Relaxed structures: HfNiGe

Films of HfNiGe with (110) faces were cut to different thicknesses. Each has the bulk's composition, and bare surfaces. Indices refer to the conventional cell of the ordered crystal (F-43m). The in-plane lattice was held at the bulk's, and all atoms relaxed.

HfNiGe (F-43m), relaxed in r2SCAN:
{"group": "F-43m", "cell": {"a": 5.819}, "sites": [["Ge", "4b", 0, 0, 0.5], ["Hf", "4a", 0, 0, 0], ["Ni", "4c", 0.25, 0.25, 0.25]]}

HfNiGe (F-43m), relaxed in r2SCAN+rVV10:
{"group": "F-43m", "cell": {"a": 5.801}, "sites": [["Ge", "4b", 0, 0, 0.5], ["Hf", "4a", 0, 0, 0], ["Ni", "4c", 0.25, 0.25, 0.25]]}

The (110) surface of HfNiGe (F-43m), 6.1 Å film, relaxed in r2SCAN:
9
Lattice="5.8187 0 0 0 4.1145 0 0 0 17.0957" pbc="T T F"
Hf 2.882 2.057 6.484
Ge 5.722 2.057 6.522
Ni 4.369 0 6.577
Hf 0.067 0 8.548
Ge 2.959 0 8.548
Ni 1.576 2.057 8.548
Ni 4.369 0 10.519
Hf 2.882 2.057 10.611
Ge 5.722 2.057 10.573

The (110) surface of HfNiGe (F-43m), 6.1 Å film, relaxed in PBEsol:
9
Lattice="5.7921 0 0 0 4.0957 0 0 0 17.0957" pbc="T T F"
Hf 2.867 2.048 6.487
Ge 5.688 2.048 6.543
Ni 4.354 0 6.575
Hf 0.067 0 8.548
Ge 2.957 0 8.548
Ni 1.567 2.048 8.548
Ni 4.354 0 10.521
Hf 2.867 2.048 10.609
Ge 5.688 2.048 10.553

The (110) surface of HfNiGe (F-43m), 6.1 Å film, relaxed in r2SCAN+rVV10:
9
Lattice="5.8008 0 0 0 4.1018 0 0 0 17.0957" pbc="T T F"
Hf 2.869 2.051 6.484
Ge 5.705 2.051 6.527
Ni 4.357 0 6.578
Hf 0.068 0 8.548
Ge 2.952 0 8.548
Ni 1.572 2.051 8.548
Ni 4.357 0 10.518
Hf 2.869 2.051 10.612
Ge 5.705 2.051 10.568

The (110) surface of HfNiGe (F-43m), 8.2 Å film, relaxed in r2SCAN:
12
Lattice="5.8187 0 0 0 4.1145 0 0 0 19.1436" pbc="T T F"
Hf 2.857 2.057 6.486
Ge 5.718 2.057 6.53
Ni 4.355 0 6.578
Hf 0.053 0 8.547
Ge 2.945 0 8.524
Ni 1.528 2.057 8.539
Ni 4.438 0 10.605
Ge 0.036 2.057 10.62
Hf 2.962 2.057 10.597
Ge 2.809 0 12.614
Ni 1.446 2.057 12.566
Hf 5.766 0 12.658

The (110) surface of HfNiGe (F-43m), 8.2 Å film, relaxed in PBEsol:
12
Lattice="5.7921 0 0 0 4.0957 0 0 0 19.1436" pbc="T T F"
Hf 2.845 2.048 6.49
Ni 4.337 0 6.587
Ge 5.681 2.048 6.554
Ge 2.937 0 8.531
Ni 1.522 2.048 8.538
Hf 0.054 0 8.555
Ni 4.418 0 10.605
Ge 0.041 2.048 10.612
Hf 2.95 2.048 10.589
Ge 2.785 0 12.59
Ni 1.441 2.048 12.557
Hf 5.741 0 12.653

The (110) surface of HfNiGe (F-43m), 8.2 Å film, relaxed in r2SCAN+rVV10:
12
Lattice="5.8008 0 0 0 4.1018 0 0 0 19.1436" pbc="T T F"
Hf 2.844 2.051 6.486
Ge 5.698 2.051 6.539
Ni 4.343 0 6.581
Ge 2.939 0 8.526
Ni 1.525 2.051 8.541
Hf 0.054 0 8.55
Ni 4.425 0 10.602
Ge 0.038 2.051 10.618
Hf 2.954 2.051 10.593
Ge 2.798 0 12.604
Ni 1.442 2.051 12.562
Hf 5.744 0 12.657

The (110) surface of HfNiGe (F-43m), 10.2 Å film, relaxed in r2SCAN:
15
Lattice="5.8187 0 0 0 4.1145 0 0 0 21.1915" pbc="T T F"
Hf 2.849 2.057 6.482
Ge 5.709 2.057 6.521
Ni 4.343 0 6.57
Hf 0.037 0 8.537
Ge 2.933 0 8.523
Ni 1.527 2.057 8.535
Ni 4.388 0 10.596
Ge 0.04 2.057 10.596
Hf 2.962 2.057 10.596
Hf 0.037 0 12.655
Ge 2.933 0 12.669
Ni 1.527 2.057 12.657
Ni 4.343 0 14.621
Hf 2.849 2.057 14.71
Ge 5.709 2.057 14.67

The (110) surface of HfNiGe (F-43m), 10.2 Å film, relaxed in PBEsol:
15
Lattice="5.7921 0 0 0 4.0957 0 0 0 21.1915" pbc="T T F"
Hf 2.839 2.048 6.491
Ni 4.325 0 6.581
Ge 5.67 2.048 6.552
Hf 0.038 0 8.549
Ge 2.926 0 8.534
Ni 1.519 2.048 8.539
Ni 4.371 0 10.596
Ge 0.042 2.048 10.596
Hf 2.947 2.048 10.596
Hf 0.038 0 12.642
Ge 2.926 0 12.657
Ni 1.519 2.048 12.653
Ni 4.325 0 14.611
Ge 5.67 2.048 14.64
Hf 2.839 2.048 14.701

The (110) surface of HfNiGe (F-43m), 10.2 Å film, relaxed in r2SCAN+rVV10:
15
Lattice="5.8008 0 0 0 4.1018 0 0 0 21.1915" pbc="T T F"
Hf 2.836 2.051 6.486
Ge 5.689 2.051 6.533
Ni 4.33 0 6.577
Hf 0.038 0 8.543
Ge 2.926 0 8.528
Ni 1.523 2.051 8.54
Ni 4.376 0 10.596
Ge 0.042 2.051 10.596
Hf 2.953 2.051 10.596
Hf 0.038 0 12.648
Ge 2.926 0 12.663
Ni 1.523 2.051 12.651
Ni 4.33 0 14.615
Hf 2.836 2.051 14.706
Ge 5.689 2.051 14.658

The (110) surface of HfNiGe (F-43m), 12.3 Å film, relaxed in r2SCAN:
18
Lattice="5.8187 0 0 0 4.1145 0 0 0 23.2393" pbc="T T F"
Hf 2.843 2.057 6.479
Ge 5.703 2.057 6.52
Ni 4.334 0 6.569
Hf 0.031 0 8.534
Ge 2.928 0 8.52
Ni 1.517 2.057 8.531
Ni 4.392 0 10.592
Ge 0.032 2.057 10.596
Hf 2.948 2.057 10.586
Ge 2.941 0 12.643
Ni 1.483 2.057 12.647
Hf 0.039 0 12.653
Ni 4.427 0 14.709
Ge 0.018 2.057 14.72
Hf 2.94 2.057 14.705
Ge 2.794 0 16.719
Ni 1.425 2.057 16.67
Hf 5.752 0 16.76

The (110) surface of HfNiGe (F-43m), 12.3 Å film, relaxed in PBEsol:
18
Lattice="5.7921 0 0 0 4.0957 0 0 0 23.2393" pbc="T T F"
Hf 2.829 2.048 6.491
Ni 4.315 0 6.587
Ge 5.664 2.048 6.555
Ge 2.919 0 8.536
Ni 1.509 2.048 8.539
Hf 0.033 0 8.552
Ni 4.376 0 10.598
Ge 0.035 2.048 10.601
Hf 2.937 2.048 10.589
Hf 0.041 0 12.65
Ge 2.931 0 12.639
Ni 1.479 2.048 12.641
Ni 4.405 0 14.701
Ge 0.023 2.048 14.703
Hf 2.929 2.048 14.687
Ge 2.768 0 16.684
Hf 5.725 0 16.748
Ni 1.419 2.048 16.652

The (110) surface of HfNiGe (F-43m), 12.3 Å film, relaxed in r2SCAN+rVV10:
18
Lattice="5.8008 0 0 0 4.1018 0 0 0 23.2393" pbc="T T F"
Hf 2.829 2.051 6.485
Ge 5.683 2.051 6.535
Ni 4.321 0 6.579
Hf 0.032 0 8.544
Ge 2.92 0 8.528
Ni 1.513 2.051 8.539
Ni 4.38 0 10.595
Ge 0.033 2.051 10.599
Hf 2.94 2.051 10.589
Ge 2.934 0 12.64
Ni 1.48 2.051 12.644
Hf 0.04 0 12.65
Ni 4.414 0 14.7
Ge 0.02 2.051 14.711
Hf 2.933 2.051 14.696
Ge 2.783 0 16.704
Ni 1.421 2.051 16.66
Hf 5.73 0 16.754
